Relaxed structures: AgCl

Films of AgCl with (110) faces were cut to different thicknesses. Each has the bulk's composition, and bare surfaces. The in-plane lattice was held at the bulk's, and all atoms relaxed.

The (110) surface of AgCl (Fm-3m), 3.8 Å film, relaxed in PBEsol (Quantum ESPRESSO):
4
Lattice="5.4487 0 0 0 3.8528 0 0 0 14.925" pbc="T T F"
Cl 0 1.926 6.329
Ag 2.724 1.926 6.947
Ag 0 0 7.978
Cl 2.724 0 8.596
